Relaxed structures: WMoSe2Te2

In WMoSe2Te2, every Mo atom was replaced by Zr, Sn or Re. Each began in the structure of WMoSe2Te2, and the atoms and the lattice relaxed within its symmetry.

WMoSe2Te2 (P3m1), relaxed in rVV10:
{"group": "P3m1", "cell": {"a": 3.475, "c": 13.716}, "sites": [["Mo", "1a", 0, 0, 0.766], ["Se", "1a", 0, 0, 0.1145], ["Se", "1b", "1/3", "2/3", 0.885], ["Te", "1a", 0, 0, 0.3718], ["Te", "1b", "1/3", "2/3", 0.6287], ["W", "1b", "1/3", "2/3", 0.2341]]}

WZrSe2Te2 (P3m1), relaxed in rVV10:
{"group": "P3m1", "cell": {"a": 3.646, "c": 13.663}, "sites": [["Se", "1a", 0, 0, 0.1179], ["Se", "1b", "1/3", "2/3", 0.8913], ["Te", "1a", 0, 0, 0.3671], ["Te", "1b", "1/3", "2/3", 0.6202], ["W", "1b", "1/3", "2/3", 0.2332], ["Zr", "1a", 0, 0, 0.7703]]}

WReSe2Te2 (P3m1), spin-polarized, unstable to distortion according to a learned potential, relaxed in rVV10:
{"group": "P3m1", "cell": {"a": 3.507, "c": 13.536}, "sites": [["Re", "1a", 0, 0, 0.7675], ["Se", "1a", 0, 0, 0.1133], ["Se", "1b", "1/3", "2/3", 0.8821], ["Te", "1a", 0, 0, 0.3725], ["Te", "1b", "1/3", "2/3", 0.6309], ["W", "1b", "1/3", "2/3", 0.2337]]}

WZrSe2Te2 (P3m1), held on the lattice of WMoSe2Te2, relaxed in rVV10:
{"group": "P3m1", "cell": {"a": 3.475, "c": 13.719}, "sites": [["Se", "1a", 0, 0, 0.1138], ["Se", "1b", "1/3", "2/3", 0.8978], ["Te", "1a", 0, 0, 0.3701], ["Te", "1b", "1/3", "2/3", 0.6136], ["W", "1b", "1/3", "2/3", 0.2326], ["Zr", "1a", 0, 0, 0.7721]]}
